Relaxed structures: Ru17PtRh6

A second Pt atom was put on Ru sites at different distances from the first, in Pt-doped Ru3Rh. All runs used one cell of 24 atoms, in which the atoms and the lattice relaxed.

Ru17PtRh6 (C2), relaxed in r2SCAN:
{"group": "C2", "cell": {"a": 10.14, "b": 9.383, "c": 6.903, "beta": 96.12}, "sites": [["Pt", "2b", 0, 0.2495, 0.5], ["Rh", "2a", 0, 0.584, 0], ["Rh", "2b", 0, 0.7492, 0.5], ["Rh", "4c", 0.168, 0.0824, 0.3315], ["Rh", "4c", 0.1685, 0.2496, 0.8363], ["Ru", "2a", 0, 0.0831, 0], ["Ru", "4c", 0.083, 0.8335, 0.1662], ["Ru", "4c", 0.0834, 0.502, 0.6675], ["Ru", "4c", 0.0839, 0.9979, 0.6679], ["Ru", "4c", 0.0846, 0.3346, 0.1638], ["Ru", "4c", 0.1669, 0.5835, 0.3333], ["Ru", "4c", 0.1671, 0.75, 0.8338], ["Ru", "4c", 0.2474, 0.8342, 0.5006], ["Ru", "4c", 0.2498, 0.4993, 0.0001]]}

Ru17PtRh6 (C2), relaxed in PBEsol:
{"group": "C2", "cell": {"a": 10.098, "b": 9.337, "c": 6.872, "beta": 96.17}, "sites": [["Pt", "2b", 0, 0.2495, 0.5], ["Rh", "2a", 0, 0.5839, 0], ["Rh", "2b", 0, 0.7493, 0.5], ["Rh", "4c", 0.168, 0.0825, 0.3316], ["Rh", "4c", 0.1684, 0.2496, 0.8361], ["Ru", "2a", 0, 0.0831, 0], ["Ru", "4c", 0.083, 0.8335, 0.1662], ["Ru", "4c", 0.0834, 0.5019, 0.6675], ["Ru", "4c", 0.0839, 0.9981, 0.6679], ["Ru", "4c", 0.0846, 0.3345, 0.164], ["Ru", "4c", 0.1668, 0.5834, 0.3333], ["Ru", "4c", 0.167, 0.75, 0.8338], ["Ru", "4c", 0.2476, 0.8342, 0.5006], ["Ru", "4c", 0.2498, 0.4994, 0.0001]]}

Ru8PtRh3 (P1), close pair, relaxed in r2SCAN:
24
Lattice="5.4227 -0.0006 4.3024 -2.7091 4.6999 4.2989 -2.7057 -4.6953 4.296" pbc="T T T"
Ru 0.001 -1.56 3.229
Ru -1.351 0.781 3.227
Ru 1.344 0.759 3.225
Rh 0.01 -3.142 5.35
Ru -1.335 -0.77 5.343
Ru -2.693 -3.149 5.37
Ru 1.371 -0.771 5.356
Ru 4.077 -0.789 5.372
Rh 2.706 1.533 5.393
Rh -2.69 1.596 5.377
Ru 0.008 1.566 5.378
Ru -1.359 3.916 5.372
Ru 1.371 -3.932 7.528
Rh -2.726 -1.575 7.549
Pt -0.01 -1.572 7.506
Rh 2.748 -1.571 7.502
Ru -4.061 0.794 7.544
Ru -1.358 0.805 7.515
Ru 1.361 0.818 7.507
Rh -0.004 3.133 7.523
Ru 2.702 3.13 7.546
Ru -1.379 -0.766 9.697
Pt 1.373 -0.769 9.69
Ru -0.013 1.585 9.671

Ru8PtRh3 (P1), close pair, relaxed in PBEsol:
24
Lattice="5.3965 -0.0003 4.2857 -2.6957 4.6768 4.282 -2.6926 -4.6722 4.279" pbc="T T T"
Ru 0.001 -1.553 3.215
Ru -1.345 0.777 3.214
Ru 1.338 0.757 3.212
Ru -2.681 -3.133 5.349
Rh 0.01 -3.126 5.33
Ru -1.33 -0.767 5.324
Ru 1.364 -0.768 5.335
Ru 4.057 -0.783 5.352
Rh 2.693 1.528 5.371
Rh -2.678 1.586 5.355
Ru 0.008 1.558 5.356
Ru -1.351 3.896 5.351
Ru 1.364 -3.911 7.498
Rh -2.71 -1.567 7.519
Pt -0.009 -1.563 7.476
Rh 2.733 -1.563 7.473
Ru -4.042 0.79 7.514
Ru -1.351 0.8 7.486
Ru 1.354 0.812 7.479
Rh -0.002 3.117 7.493
Ru 2.69 3.116 7.516
Ru -0.011 1.575 9.633
Ru -1.37 -0.763 9.658
Pt 1.367 -0.766 9.653

Ru8PtRh3 (P-1), middle pair, relaxed in r2SCAN:
{"group": "P-1", "cell": {"a": 6.913, "b": 6.917, "c": 6.927, "alpha": 85.53, "beta": 85.43, "gamma": 85.48}, "sites": [["Pt", "2i", 0.4169, 0.2488, 0.5836], ["Rh", "2i", 0.0807, 0.4173, 0.7532], ["Rh", "2i", 0.2452, 0.9165, 0.5842], ["Rh", "2i", 0.4147, 0.7482, 0.0817], ["Ru", "2i", 0.0805, 0.251, 0.4137], ["Ru", "2i", 0.0825, 0.751, 0.9162], ["Ru", "2i", 0.0833, 0.9174, 0.2507], ["Ru", "2i", 0.246, 0.583, 0.4143], ["Ru", "2i", 0.2483, 0.0821, 0.9194], ["Ru", "2i", 0.2498, 0.4172, 0.0835], ["Ru", "2i", 0.4149, 0.0848, 0.2442], ["Ru", "2i", 0.4163, 0.5848, 0.7539]]}

Ru8PtRh3 (P-1), middle pair, relaxed in PBEsol:
{"group": "P-1", "cell": {"a": 6.883, "b": 6.887, "c": 6.895, "alpha": 85.49, "beta": 85.39, "gamma": 85.44}, "sites": [["Pt", "2i", 0.4168, 0.2489, 0.5837], ["Rh", "2i", 0.0808, 0.4173, 0.7529], ["Rh", "2i", 0.2455, 0.9164, 0.5841], ["Rh", "2i", 0.4148, 0.7484, 0.0816], ["Ru", "2i", 0.0808, 0.2507, 0.4139], ["Ru", "2i", 0.0826, 0.7509, 0.9162], ["Ru", "2i", 0.0832, 0.9172, 0.2505], ["Ru", "2i", 0.2463, 0.583, 0.4145], ["Ru", "2i", 0.2483, 0.0822, 0.9192], ["Ru", "2i", 0.2498, 0.4171, 0.0834], ["Ru", "2i", 0.4148, 0.0846, 0.2447], ["Ru", "2i", 0.4164, 0.5847, 0.7536]]}

Ru8PtRh3 (C2), far pair, relaxed in r2SCAN:
{"group": "C2", "cell": {"a": 10.161, "b": 9.399, "c": 6.915, "beta": 96.17}, "sites": [["Pt", "4c", 0.1664, 0.4162, 0.8333], ["Rh", "2a", 0, 0.2485, 0], ["Rh", "2b", 0, 0.4157, 0.5], ["Rh", "4c", 0.165, 0.7501, 0.3351], ["Rh", "4c", 0.1651, 0.9154, 0.8307], ["Ru", "2a", 0, 0.7502, 0], ["Ru", "2b", 0, 0.9168, 0.5], ["Ru", "4c", 0.0813, 0.0009, 0.1679], ["Ru", "4c", 0.0827, 0.6678, 0.6659], ["Ru", "4c", 0.0828, 0.1642, 0.6659], ["Ru", "4c", 0.0849, 0.5022, 0.1695], ["Ru", "4c", 0.1665, 0.2501, 0.3336], ["Ru", "4c", 0.2484, 0.001, 0.5025], ["Ru", "4c", 0.2496, 0.6664, 0.9997]]}

Ru8PtRh3 (C2), far pair, relaxed in PBEsol:
{"group": "C2", "cell": {"a": 10.119, "b": 9.353, "c": 6.885, "beta": 96.23}, "sites": [["Pt", "4c", 0.1664, 0.4162, 0.8333], ["Rh", "2a", 0, 0.2485, 0], ["Rh", "2b", 0, 0.4158, 0.5], ["Rh", "4c", 0.1651, 0.7499, 0.335], ["Rh", "4c", 0.1652, 0.9156, 0.8309], ["Ru", "2a", 0, 0.7503, 0], ["Ru", "2b", 0, 0.9167, 0.5], ["Ru", "4c", 0.0814, 0.0008, 0.1678], ["Ru", "4c", 0.0828, 0.1645, 0.6657], ["Ru", "4c", 0.0828, 0.6678, 0.666], ["Ru", "4c", 0.0847, 0.502, 0.1692], ["Ru", "4c", 0.1666, 0.2501, 0.3336], ["Ru", "4c", 0.2485, 0.001, 0.5024], ["Ru", "4c", 0.2496, 0.6665, 0.9996]]}
